Crystal record: Sc5TiAs6 (C2/m)

The starting structure is a calculated one from the Alexandria database (agm006120132).

Method
We optimised the atoms and lattice with plane-wave r2SCAN in our DFT code, keeping the symmetry. We then ran the hybrid HSE06 (our DFT code) on the result. For comparison we relaxed it with PBEsol (our DFT code).

Computing times, on virtual CPUs of a shared Intel Xeon server
Method | k-points | One run
r2SCAN (our DFT code) | 6×6×5 | 2 min on 2 CPUs
r2SCAN (VASP) | 6×6×5 | not given
PBEsol (our DFT code) | 6×6×5 | 2 min on 1 CPU
r2SCAN+SOC (our DFT code) | 6×6×5 | 2.1 min on 4 CPUs
HSE06 (our DFT code) | 6×6×5 | 1.9 min on 8 CPUs
One run is the wall time to compute the 12-atom cell from scratch, at fixed geometry with those k-points, plus any analysis of its bands, orbitals and charges, which differs between methods.

HSE06 tends to make a metal's bands too wide and its moments too large, so a GGA is often nearer to measurement. The density of states is a broadened average over interpolated bands, and can be 20% or more from the value at the Fermi level itself.

Structure
data_Sc5TiAs6
_symmetry_space_group_name_H-M 'C2/m'
_symmetry_Int_Tables_number 12
_cell_length_a 6.634
_cell_length_b 11.488
_cell_length_c 6.635
_cell_angle_alpha 90
_cell_angle_beta 109.51
_cell_angle_gamma 90
loop_
_atom_site_label
_atom_site_fract_x
_atom_site_fract_y
_atom_site_fract_z
Sc1 0 0 0
Sc2 0 0.331 0
Sc3 0 0.166 0.5
Ti1 0 0.5 0.5
As1 0.743 0 0.2536
As2 0.2558 0.1628 0.2555

Properties
Property | Method and value
Formation energy (eV/atom) | r2SCAN gives −1.508, PBEsol gives −1.331
Volume per atom (Å³) | r2SCAN gives 19.86, PBEsol gives 19.19
Bulk modulus (GPa) | PBEsol gives 98
Density of states within 0.4 eV of E_F (states/eV per atom) | r2SCAN gives 0.29, HSE06 gives 0.22, PBEsol gives 0.30
Shear modulus (GPa) | PBEsol gives 60
Debye temperature from elasticity (K) | PBEsol gives 419

It has no band gap in r2SCAN, and the states at the Fermi level are mainly Sc d and Ti d. It has none in HSE06 either.

Stability
At 0 K, PBEsol finds no imaginary vibration at the zone centre.